Relaxed structures: Ba2AuSb

One point defect at a time was put into Ba2AuSb: Sb vacancy; Au-on-Sb antisite. The perfect cell has 32 atoms. Its lattice was held, and the atoms relaxed.

Ba2AuSb (Fm-3m), relaxed in GAM (VASP):
{"group": "Fm-3m", "cell": {"a": 8.49}, "sites": [["Au", "4a", 0, 0, 0], ["Ba", "8c", 0.25, 0.25, 0.25], ["Sb", "4b", 0, 0, 0.5]]}

Ba2AuSb (Fm-3m), relaxed in r2SCAN+rVV10 (our DFT code):
{"group": "Fm-3m", "cell": {"a": 8.199}, "sites": [["Au", "4a", 0, 0, 0], ["Ba", "8c", 0.25, 0.25, 0.25], ["Sb", "4b", 0, 0, 0.5]]}

A neutral Sb vacancy in Ba2AuSb (Fm-3m), 32-atom cell, spin-polarized, relaxed in r2SCAN (our DFT code):
{"group": "Fm-3m", "cell": {"a": 16.536}, "sites": [["Au", "8c", 0.25, 0.25, 0.25], ["Au", "24e", 0, 0, 0.2642], ["Ba", "32f", 0.1255, 0.1255, 0.1255], ["Ba", "32f", 0.126, 0.126, 0.374], ["Sb", "4a", 0, 0, 0], ["Sb", "24d", 0, 0.25, 0.25]]}

A neutral Sb vacancy in Ba2AuSb (Fm-3m), 32-atom cell, spin-polarized, relaxed in PBEsol (our DFT code):
{"group": "Fm-3m", "cell": {"a": 16.214}, "sites": [["Au", "8c", 0.25, 0.25, 0.25], ["Au", "24e", 0, 0, 0.2595], ["Ba", "32f", 0.1253, 0.1253, 0.1253], ["Ba", "32f", 0.1258, 0.1258, 0.3742], ["Sb", "4a", 0, 0, 0], ["Sb", "24d", 0, 0.25, 0.25]]}

A neutral Sb vacancy in Ba2AuSb (Fm-3m), 32-atom cell, spin-polarized, relaxed in GAM (VASP):
{"group": "Fm-3m", "cell": {"a": 16.98}, "sites": [["Au", "8c", 0.25, 0.25, 0.25], ["Au", "24e", 0, 0, 0.2588], ["Ba", "32f", 0.1251, 0.1251, 0.1251], ["Ba", "32f", 0.1259, 0.1259, 0.3741], ["Sb", "4a", 0, 0, 0], ["Sb", "24d", 0, 0.25, 0.25]]}

A neutral Sb vacancy in Ba2AuSb (Fm-3m), 32-atom cell, spin-polarized, relaxed in r2SCAN+rVV10 (our DFT code):
{"group": "Fm-3m", "cell": {"a": 16.399}, "sites": [["Au", "8c", 0.25, 0.25, 0.25], ["Au", "24e", 0, 0, 0.2619], ["Ba", "32f", 0.1255, 0.1255, 0.1255], ["Ba", "32f", 0.1257, 0.1257, 0.3743], ["Sb", "4a", 0, 0, 0], ["Sb", "24d", 0, 0.25, 0.25]]}

A neutral Au-on-Sb antisite in Ba2AuSb (Fm-3m), 32-atom cell, spin-polarized, relaxed in r2SCAN (our DFT code):
{"group": "Fm-3m", "cell": {"a": 16.536}, "sites": [["Au", "4b", 0, 0, 0.5], ["Au", "8c", 0.25, 0.25, 0.25], ["Au", "24e", 0, 0, 0.2611], ["Ba", "32f", 0.1242, 0.1242, 0.3758], ["Ba", "32f", 0.1258, 0.1258, 0.1258], ["Sb", "4a", 0, 0, 0], ["Sb", "24d", 0, 0.25, 0.25]]}

A neutral Au-on-Sb antisite in Ba2AuSb (Fm-3m), 32-atom cell, spin-polarized, relaxed in PBEsol (our DFT code):
{"group": "Fm-3m", "cell": {"a": 16.214}, "sites": [["Au", "4b", 0, 0, 0.5], ["Au", "8c", 0.25, 0.25, 0.25], ["Au", "24e", 0, 0, 0.2579], ["Ba", "32f", 0.1239, 0.1239, 0.3761], ["Ba", "32f", 0.1259, 0.1259, 0.1259], ["Sb", "4a", 0, 0, 0], ["Sb", "24d", 0, 0.25, 0.25]]}

A neutral Au-on-Sb antisite in Ba2AuSb (Fm-3m), 32-atom cell, spin-polarized, relaxed in GAM (VASP):
{"group": "Fm-3m", "cell": {"a": 16.98}, "sites": [["Au", "4b", 0, 0, 0.5], ["Au", "8c", 0.25, 0.25, 0.25], ["Au", "24e", 0, 0, 0.2576], ["Ba", "32f", 0.125, 0.125, 0.375], ["Ba", "32f", 0.1254, 0.1254, 0.1254], ["Sb", "4a", 0, 0, 0], ["Sb", "24d", 0, 0.25, 0.25]]}

A neutral Au-on-Sb antisite in Ba2AuSb (Fm-3m), 32-atom cell, spin-polarized, relaxed in r2SCAN+rVV10 (our DFT code):
{"group": "Fm-3m", "cell": {"a": 16.399}, "sites": [["Au", "4b", 0, 0, 0.5], ["Au", "8c", 0.25, 0.25, 0.25], ["Au", "24e", 0, 0, 0.2597], ["Ba", "32f", 0.1241, 0.1241, 0.3759], ["Ba", "32f", 0.1258, 0.1258, 0.1258], ["Sb", "4a", 0, 0, 0], ["Sb", "24d", 0, 0.25, 0.25]]}
